Relaxed structures: YScN2

One point defect at a time was put into YScN2: N vacancy (site 1 of 3); Y-on-Sc antisite (site 1 of 3); Sc vacancy (site 3 of 3). The perfect cell has 36 atoms. Its lattice was held, and the atoms relaxed.

YScN2 (C2), relaxed in r2SCAN:
{"group": "C2", "cell": {"a": 5.773, "b": 9.991, "c": 5.768, "beta": 109.66}, "sites": [["N", "4c", 0.2424, 0.9913, 0.7546], ["N", "4c", 0.2432, 0.8383, 0.2451], ["N", "4c", 0.244, 0.1722, 0.2453], ["Sc", "2a", 0, 0.3316, 0], ["Sc", "2a", 0, 0.9953, 0], ["Sc", "2b", 0, 0.8362, 0.5], ["Y", "2a", 0, 0.6668, 0], ["Y", "2b", 0, 0.1668, 0.5], ["Y", "2b", 0, 0.4998, 0.5]]}

YScN2 (C2), relaxed in PBEsol:
{"group": "C2", "cell": {"a": 5.729, "b": 9.915, "c": 5.725, "beta": 109.65}, "sites": [["N", "4c", 0.2425, 0.9915, 0.7548], ["N", "4c", 0.2432, 0.8383, 0.2449], ["N", "4c", 0.2442, 0.1725, 0.2453], ["Sc", "2a", 0, 0.3317, 0], ["Sc", "2a", 0, 0.9955, 0], ["Sc", "2b", 0, 0.8355, 0.5], ["Y", "2a", 0, 0.6664, 0], ["Y", "2b", 0, 0.1666, 0.5], ["Y", "2b", 0, 0.4997, 0.5]]}

YScN2 (C2), relaxed in r2SCAN+D3(BJ)-ATM:
{"group": "C2", "cell": {"a": 5.758, "b": 9.966, "c": 5.754, "beta": 109.66}, "sites": [["N", "4c", 0.2424, 0.9912, 0.7547], ["N", "4c", 0.2432, 0.8383, 0.2451], ["N", "4c", 0.2439, 0.1722, 0.2452], ["Sc", "2a", 0, 0.3316, 0], ["Sc", "2a", 0, 0.9955, 0], ["Sc", "2b", 0, 0.8361, 0.5], ["Y", "2a", 0, 0.6668, 0], ["Y", "2b", 0, 0.1668, 0.5], ["Y", "2b", 0, 0.4999, 0.5]]}

A neutral N vacancy (site 1 of 3) in YScN2 (C2), 36-atom cell, relaxed in r2SCAN:
35
Lattice="-0.9539 -4.9956 -5.4304 -0.9539 4.9956 -5.4304 7.7051 0 -5.4435" pbc="T T T"
Sc 4.83 -1.643 -13.599
Y 1.938 0.001 -13.574
N 5.819 -3.275 -12.2
N 2.932 -1.621 -12.207
N 5.739 -0.088 -12.209
Y 3.861 -3.319 -10.856
Sc 6.748 -1.689 -10.863
Sc 3.964 -0.039 -10.926
Y 6.745 1.677 -10.866
Sc 3.875 3.323 -10.853
N 4.783 1.7 -9.559
N 1.911 -3.258 -9.534
N -0.96 -1.615 -9.535
N 4.787 -1.603 -9.546
N 4.875 4.902 -9.539
Y 5.788 -3.315 -8.17
Sc 2.952 -1.709 -8.062
Y -0.041 0.001 -8.111
Y 5.781 0.005 -8.149
Y 2.925 1.715 -8.122
N 3.871 -3.265 -6.784
N 1.02 -1.621 -6.769
N 6.772 -1.619 -6.775
N 3.794 -0.088 -6.782
N 1.007 1.707 -6.757
N 0.927 4.902 -6.749
Sc 1.861 3.248 -5.488
Y 1.899 -3.286 -5.448
Sc 1.936 -0.036 -5.436
Sc -0.957 4.958 -5.441
N -0.011 -3.28 -4.094
N 2.864 -1.628 -4.1
N 0.059 -0.091 -4.099
Sc 0.953 -1.627 -2.736
Y 0.965 1.67 -2.727

A neutral N vacancy (site 1 of 3) in YScN2 (C2), 36-atom cell, relaxed in PBEsol:
35
Lattice="-0.9473 -4.9575 -5.3904 -0.9473 4.9575 -5.3904 7.6461 0 -5.4024" pbc="T T T"
Sc 4.793 -1.635 -13.497
Y 1.922 0.002 -13.473
N 5.773 -3.251 -12.108
N 2.906 -1.613 -12.117
N 5.696 -0.088 -12.12
Y 3.832 -3.296 -10.775
Sc 6.696 -1.674 -10.782
Sc 3.936 -0.033 -10.844
Y 6.693 1.662 -10.785
Sc 3.845 3.301 -10.773
Sc 6.695 4.925 -10.803
N 1.896 -3.231 -9.463
N -0.952 -1.603 -9.465
N 4.747 -1.59 -9.476
N 4.743 1.684 -9.493
N 4.837 4.865 -9.469
Y 5.743 -3.29 -8.109
Y -0.042 0.002 -8.051
Y 5.737 0.006 -8.088
Y 2.902 1.704 -8.061
Sc 2.93 -1.701 -8.002
N 3.84 -3.239 -6.733
N 1.012 -1.612 -6.717
N 6.72 -1.608 -6.724
N 3.764 -0.087 -6.733
N 1 1.695 -6.706
N 0.92 4.865 -6.697
Y 1.883 -3.26 -5.407
Sc 1.921 -0.031 -5.395
Sc 1.844 3.224 -5.448
N -0.011 -3.256 -4.063
N 2.842 -1.616 -4.07
N 0.058 -0.089 -4.069
Sc 0.945 -1.618 -2.714
Y 0.957 1.656 -2.706

A neutral N vacancy (site 1 of 3) in YScN2 (C2), 36-atom cell, relaxed in r2SCAN+D3(BJ)-ATM:
35
Lattice="-0.9516 -4.9832 -5.4171 -0.9516 4.9832 -5.4171 7.686 0 -5.43" pbc="T T T"
Sc 4.818 -1.64 -13.566
Y 1.934 0.001 -13.541
N 5.804 -3.267 -12.17
N 2.923 -1.617 -12.175
N 5.725 -0.088 -12.179
Sc 3.952 -0.037 -10.898
Y 3.852 -3.311 -10.83
Sc 6.732 -1.684 -10.837
Y 6.729 1.672 -10.839
Sc 3.865 3.316 -10.827
N 1.906 -3.249 -9.51
N -0.958 -1.611 -9.511
N 4.773 -1.599 -9.521
N 4.771 1.696 -9.536
N 4.863 4.89 -9.516
Y 5.773 -3.307 -8.15
Y -0.04 0.001 -8.093
Y 5.767 0.005 -8.129
Y 2.917 1.709 -8.103
Sc 2.943 -1.704 -8.045
N 3.862 -3.258 -6.765
N 1.017 -1.617 -6.752
N 6.756 -1.615 -6.759
N 3.784 -0.088 -6.765
N 1.005 1.703 -6.741
N 0.925 4.89 -6.732
Sc 1.859 3.242 -5.473
Y 1.895 -3.279 -5.435
Sc 1.931 -0.035 -5.423
Sc -0.954 4.947 -5.427
N -0.011 -3.272 -4.084
N 2.857 -1.624 -4.09
N 0.059 -0.091 -4.089
Sc 0.951 -1.624 -2.728
Y 0.963 1.665 -2.72

A neutral Y-on-Sc antisite (site 1 of 3) in YScN2 (C2), 36-atom cell, relaxed in r2SCAN:
36
Lattice="-0.9539 -4.9956 -5.4304 -0.9539 4.9956 -5.4304 7.7051 0 -5.4435" pbc="T T T"
Sc 4.828 -1.649 -13.555
N 5.789 -3.233 -12.236
N 2.934 -1.622 -12.193
N 5.742 -0.088 -12.199
Y 3.845 -3.321 -10.865
Sc 3.862 -0.042 -10.862
Sc 3.847 3.307 -10.866
N 1.916 -3.273 -9.538
N -0.943 -1.661 -9.494
N 4.789 -1.614 -9.542
N 1.995 -0.088 -9.531
N 4.791 1.707 -9.546
N 4.825 4.903 -9.509
Sc 2.899 -1.634 -8.152
Y 5.77 -0.004 -8.173
Y 2.899 1.667 -8.152
Y 2.899 4.99 -8.152
Y 5.773 -3.324 -8.141
Y 0.027 -0.004 -8.132
N 3.881 -3.273 -6.766
N 6.74 -1.661 -6.811
N 1.008 -1.614 -6.762
N 3.802 -0.088 -6.773
N 1.006 1.707 -6.758
N 0.973 4.903 -6.795
Y 1.952 -3.321 -5.439
Sc -0.954 -1.651 -5.43
Sc 1.935 -0.042 -5.442
Y -0.954 1.661 -5.43
Sc 1.95 3.307 -5.438
Y -0.954 4.981 -5.43
N 0.008 -3.233 -4.068
N 2.864 -1.622 -4.111
N 0.055 -0.088 -4.106
Sc 0.969 -1.649 -2.749
Y 0.978 1.672 -2.733

A neutral Y-on-Sc antisite (site 1 of 3) in YScN2 (C2), 36-atom cell, relaxed in PBEsol:
36
Lattice="-0.9473 -4.9575 -5.3904 -0.9473 4.9575 -5.3904 7.6461 0 -5.4024" pbc="T T T"
Sc 4.789 -1.64 -13.459
N 5.744 -3.207 -12.144
N 2.909 -1.609 -12.102
N 5.696 -0.086 -12.108
Sc 3.832 -0.039 -10.783
Y 0.989 1.659 -10.787
Sc 3.817 3.283 -10.786
N 1.902 -3.247 -9.466
N 4.752 -1.602 -9.472
N 1.978 -0.085 -9.462
N 4.755 1.697 -9.475
N -0.938 -1.648 -9.424
N 4.786 4.866 -9.439
Y 5.728 -3.301 -8.082
Sc 2.876 -1.628 -8.092
Y 0.026 -0.003 -8.072
Y 5.726 -0.003 -8.112
Y 2.876 1.653 -8.092
Y 2.876 4.952 -8.092
N 6.689 -1.648 -6.76
N 3.85 -3.247 -6.717
N 0.999 -1.602 -6.711
N 3.773 -0.085 -6.722
N 0.997 1.697 -6.708
N 0.965 4.866 -6.744
Sc -0.947 -1.64 -5.39
Sc 1.919 -0.039 -5.4
Y -0.947 1.644 -5.39
Y 4.763 1.659 -5.396
Sc 1.935 3.283 -5.397
Y -0.947 4.945 -5.39
N 2.842 -1.609 -4.081
N 0.055 -0.086 -4.075
N 0.007 -3.207 -4.039
Sc 0.962 -1.64 -2.724
Y 0.97 1.656 -2.711

A neutral Y-on-Sc antisite (site 1 of 3) in YScN2 (C2), 36-atom cell, relaxed in r2SCAN+D3(BJ)-ATM:
36
Lattice="-0.9516 -4.9832 -5.4171 -0.9516 4.9832 -5.4171 7.686 0 -5.43" pbc="T T T"
Sc 4.816 -1.645 -13.523
N 5.775 -3.225 -12.206
N 2.926 -1.618 -12.163
N 5.727 -0.088 -12.168
Y 3.836 -3.313 -10.839
Sc 3.852 -0.04 -10.836
Sc 3.838 3.299 -10.839
N 1.911 -3.265 -9.515
N -0.941 -1.657 -9.47
N 4.777 -1.61 -9.519
N 1.99 -0.088 -9.508
N 4.779 1.703 -9.523
N 4.813 4.889 -9.486
Y 5.756 -0.003 -8.152
Y 5.759 -3.316 -8.121
Sc 2.891 -1.631 -8.132
Y 0.027 -0.003 -8.112
Y 2.891 1.663 -8.132
Y 2.891 4.978 -8.132
N 6.724 -1.657 -6.794
N 3.793 -0.088 -6.756
N 0.97 4.889 -6.778
N 3.871 -3.265 -6.749
N 1.006 -1.61 -6.746
N 1.004 1.703 -6.741
Y 1.947 -3.313 -5.425
Sc -0.952 -1.647 -5.417
Sc 1.93 -0.04 -5.428
Y -0.952 1.656 -5.417
Sc 1.945 3.299 -5.425
Y -0.952 4.97 -5.417
N 0.008 -3.225 -4.058
N 2.857 -1.618 -4.101
N 0.056 -0.088 -4.096
Sc 0.967 -1.645 -2.741
Y 0.976 1.667 -2.726

A neutral Sc vacancy (site 3 of 3) in YScN2 (C2), 36-atom cell, spin-polarized, relaxed in r2SCAN:
35
Lattice="-0.9539 -4.9956 -5.4304 -0.9539 4.9956 -5.4304 7.7051 0 -5.4435" pbc="T T T"
Sc 4.842 -1.644 -13.582
N 5.79 -3.266 -12.257
N 2.922 -1.62 -12.179
N 5.732 -0.077 -12.238
N 0.037 0.018 -12.04
Sc 3.865 -0.028 -10.87
Sc 3.865 3.329 -10.87
N 4.808 -1.62 -9.56
N 1.939 -3.266 -9.482
N -0.964 -1.627 -9.526
N 1.998 -0.077 -9.501
N 4.81 1.692 -9.534
N 4.856 4.918 -9.501
Y 5.802 -3.315 -8.176
Sc 2.887 -1.644 -8.157
Y 5.828 -0.021 -8.178
Y 0.012 0.025 -8.148
Y 2.881 1.681 -8.132
Y 2.856 4.974 -8.13
N 3.873 -3.304 -6.775
N 0.989 -1.627 -6.77
N 3.827 -0.077 -6.808
N 6.58 -1.604 -6.648
N 1.13 1.567 -6.606
Y -0.939 1.729 -5.493
Y 1.917 -3.267 -5.372
Sc -0.946 -1.681 -5.443
Sc 1.918 -0.045 -5.43
Y 4.819 1.658 -5.439
Sc 1.925 3.315 -5.422
Sc -0.94 4.951 -5.435
N -0.151 -3.428 -4.26
N -0.012 0.018 -4.255
N 3.057 -1.604 -4.23
Y 0.966 1.616 -2.717

A neutral Sc vacancy (site 3 of 3) in YScN2 (C2), 36-atom cell, spin-polarized, relaxed in PBEsol:
35
Lattice="-0.9473 -4.9575 -5.3904 -0.9473 4.9575 -5.3904 7.6461 0 -5.4024" pbc="T T T"
Sc 4.806 -1.635 -13.478
N 5.745 -3.243 -12.165
N 2.902 -1.607 -12.089
N 5.686 -0.076 -12.148
N 0.043 0.017 -11.952
Sc 3.834 -0.026 -10.789
N -0.956 -1.614 -9.457
N 4.766 -1.607 -9.489
N 4.773 1.68 -9.463
N 1.924 -3.243 -9.413
N 1.983 -0.076 -9.43
N 4.82 4.881 -9.432
Y 5.756 -3.29 -8.113
Sc 2.862 -1.635 -8.099
Y 0.011 0.024 -8.088
Y 5.785 -0.019 -8.122
Y 2.86 1.668 -8.074
Y 2.831 4.938 -8.066
N 3.796 -0.077 -6.755
N 3.843 -3.277 -6.724
N 0.979 -1.614 -6.718
N 6.527 -1.592 -6.6
N 1.122 1.555 -6.56
Y -0.928 1.709 -5.452
Sc -0.936 -1.659 -5.398
Sc 4.782 -1.652 -5.398
Sc 1.9 -0.042 -5.386
Y 4.782 1.643 -5.398
Sc 1.906 3.299 -5.387
Sc -0.93 4.915 -5.398
Y 1.898 -3.248 -5.333
N -0.152 -3.402 -4.225
N 3.036 -1.592 -4.197
N -0.02 0.017 -4.223
Y 0.959 1.594 -2.697

A neutral Sc vacancy (site 3 of 3) in YScN2 (C2), 36-atom cell, spin-polarized, relaxed in r2SCAN+D3(BJ)-ATM:
35
Lattice="-0.9516 -4.9832 -5.4171 -0.9516 4.9832 -5.4171 7.686 0 -5.43" pbc="T T T"
Sc 4.83 -1.64 -13.548
N 5.776 -3.259 -12.225
N 5.718 -0.077 -12.206
N 2.916 -1.616 -12.15
N 0.035 0.016 -12.012
Sc 3.855 -0.027 -10.843
Sc 3.855 3.321 -10.843
N 1.934 -3.259 -9.46
N -0.962 -1.624 -9.502
N 4.795 -1.616 -9.536
N 1.993 -0.077 -9.479
N 4.798 1.688 -9.511
N 4.845 4.905 -9.478
Y 5.789 -3.306 -8.156
Y 5.814 -0.021 -8.159
Sc 2.881 -1.64 -8.137
Y 0.012 0.026 -8.128
Y 2.873 1.678 -8.113
Y 2.848 4.962 -8.11
N 3.864 -3.295 -6.758
N 0.987 -1.624 -6.754
N 3.817 -0.078 -6.791
N 6.566 -1.6 -6.633
N 1.126 1.565 -6.591
Y -0.936 1.724 -5.48
Y 1.912 -3.259 -5.358
Sc -0.944 -1.676 -5.43
Sc 1.915 -0.045 -5.416
Y 4.807 1.653 -5.426
Sc 1.92 3.307 -5.409
Sc -0.939 4.938 -5.423
N -0.15 -3.418 -4.247
N 3.047 -1.6 -4.219
N -0.011 0.016 -4.243
Y 0.964 1.611 -2.711
